Crystal record: NiCr2TiSe6 (R3)

NiCr2TiSe6 was built from MnCr2TiSe6 (R3) by replacing Mn by Ni.

VASP relaxed the cell in r2SCAN, with PBE PAW potentials (Ti_sv, Cr, Ni, Se), a 500 eV cutoff, Gaussian smearing of 0.1 eV. A copy was also relaxed with PBEsol (VASP) and the machine-learned potential PET-OMat-S.

Computing times, on virtual CPUs of a shared Intel Xeon server
Method | k-points | One run
r2SCAN (VASP) | 6×6×6 | not given
r2SCAN (GPAW) | 6×6×6 | 10 min on 8 CPUs
PBEsol (VASP) | 6×6×6 | not given
MS0 (VASP) | 6×6×6 | not given
HSE06 (VASP) | 4×4×4 | not given
PET-OMat-S | n/a | under 1 s on 1 CPU
PBEsol+DMFT (w2dynamics) | 8×8×8 | not given
One run is the wall time to compute the 10-atom cell from scratch, at fixed geometry with those k-points, plus any analysis of its bands, orbitals and charges, which differs between methods. DMFT's k-points and times are for primitive cells, which can have fewer atoms, and one run covers its bands and all the iterations of its loop.

r2SCAN tends to overstate a metal's moments. Bulk NiCr2TiSe6 was computed with one antiparallel order, which can lower its symmetry. At its relaxed geometry under PBEsol, the parallel order ends within 15 meV per magnetic atom, so the true order is left open. That test may not hold for r2SCAN, which finds much larger moments.

{"space_group": "R3 (No. 146, hexagonal axes)", "abc_angstrom": [6.324, 6.324, 17.165], "angles": [90, 90, 120], "sites": [["Ti", "3a", 0, 0, 0.5039], ["Cr", "3a", 0, 0, 0.1859], ["Cr", "3a", 0, 0, 0.6857], ["Ni", "3a", 0, 0, 0.9993], ["Se", "9b", 0.0024, 0.315, 0.0916], ["Se", "9b", 0.0131, 0.6645, 0.2607]]}

Formation energy (eV/atom): r2SCAN gives −0.812, PBEsol gives −0.580, PET-OMat-S gives −0.574
Spin moment per atom (μB): r2SCAN gives 0.40, PBEsol gives 0.42
Volume per atom (Å³): r2SCAN gives 19.82, PBEsol gives 18.37, PET-OMat-S gives 19.58
Bulk modulus (GPa): PET-OMat-S gives 72

It has no band gap in r2SCAN, and the states at the Fermi level are mainly Cr d and Ti d. MS0 typically makes a semiconductor's gap 0.6 eV too narrow. MS0 in the program VASP disagrees on the band gap, giving 0.33 eV. Dynamical mean-field theory (PBEsol+DMFT in w2dynamics; U = 4.5 eV and J = 0.7 eV on Cr d; U = 8.5 eV and J = 0.93 eV on Ni d; U = 3.7 eV and J = 0.57 eV on Ti d; a static U of 3 eV on Se p) describes the paramagnet at 600 K. Such results depend on U and J, and some true Mott insulators stay metals. The paramagnet is a bad metal, in which d electrons of Cr scatter too strongly to form quasiparticles, so it has no mass enhancement. It has unscreened d moments of up to 3.2 μB.

At 0 K, PET-OMat-S finds no imaginary vibration in a supercell of 80 atoms.